Relaxed structures: Ni2Cu3

The outermost plane of Ni on both faces of a (001) film of Ni2Cu3 was replaced by Co, Ir or Pt. The film has 10 atoms in its cell. They relaxed, at the in-plane lattice that an earlier step gave it.

A (001) film of Ni2Cu3, about 13 Å thick ({110} on the underlying cubic axes), spin-polarized, relaxed in PBE (Quantum ESPRESSO):
10
Lattice="3.5828 0 0 0 2.5264 0 0 0 24.4578" pbc="T T F"
Ni 1.791 1.263 6.623
Cu 0 0 7.718
Cu 1.791 1.263 9.076
Cu 0 0 10.359
Ni 1.791 1.263 11.616
Ni 0 0 12.842
Cu 1.791 1.263 14.099
Cu 0 0 15.382
Cu 1.791 1.263 16.74
Ni 0 0 17.835

A (001) film of Ni2Cu3, about 13 Å thick ({110} on the underlying cubic axes), with Co for the outermost Ni, spin-polarized, relaxed in PBE (Quantum ESPRESSO):
10
Lattice="3.5828 0 0 0 2.5264 0 0 0 24.2148" pbc="T T F"
Co 1.791 1.263 6.463
Cu 0 0 7.581
Cu 1.791 1.263 8.956
Cu 0 0 10.235
Ni 1.791 1.263 11.501
Ni 0 0 12.714
Cu 1.791 1.263 13.98
Cu 0 0 15.259
Cu 1.791 1.263 16.634
Co 0 0 17.752

A (001) film of Ni2Cu3, about 13 Å thick ({110} on the underlying cubic axes), with Ir for the outermost Ni, relaxed in PBE (Quantum ESPRESSO):
10
Lattice="3.5828 0 0 0 2.5264 0 0 0 24.2148" pbc="T T F"
Ir 1.791 1.263 6.296
Cu 0 0 7.63
Cu 1.791 1.263 8.961
Cu 0 0 10.247
Ni 1.791 1.263 11.487
Ni 0 0 12.728
Cu 1.791 1.263 13.968
Cu 0 0 15.253
Cu 1.791 1.263 16.585
Ir 0 0 17.918

A (001) film of Ni2Cu3, about 13 Å thick ({110} on the underlying cubic axes), with Pt for the outermost Ni, relaxed in PBE (Quantum ESPRESSO):
10
Lattice="3.5828 0 0 0 2.5264 0 0 0 24.2148" pbc="T T F"
Pt 1.791 1.263 6.261
Cu 0 0 7.634
Cu 1.791 1.263 8.951
Cu 0 0 10.242
Ni 1.791 1.263 11.49
Ni 0 0 12.725
Cu 1.791 1.263 13.973
Cu 0 0 15.264
Cu 1.791 1.263 16.58
Pt 0 0 17.953
